Relaxed structures: MoRu3Ge4

In MoRu3Ge4, every Mo atom was replaced by Mn, W or Ir. Each began in the structure of MoRu3Ge4, and the atoms and the lattice relaxed within its symmetry.

MoRu3Ge4 (R3), relaxed in PBEsol (VASP):
{"group": "R3", "cell": {"a": 6.874, "c": 8.405}, "sites": [["Ge", "3a", 0, 0, 0.6642], ["Ge", "9b", 0.0418, 0.772, 0.1122], ["Mo", "3a", 0, 0, 0.3675], ["Ru", "9b", 0.0839, 0.4074, 0.544]]}
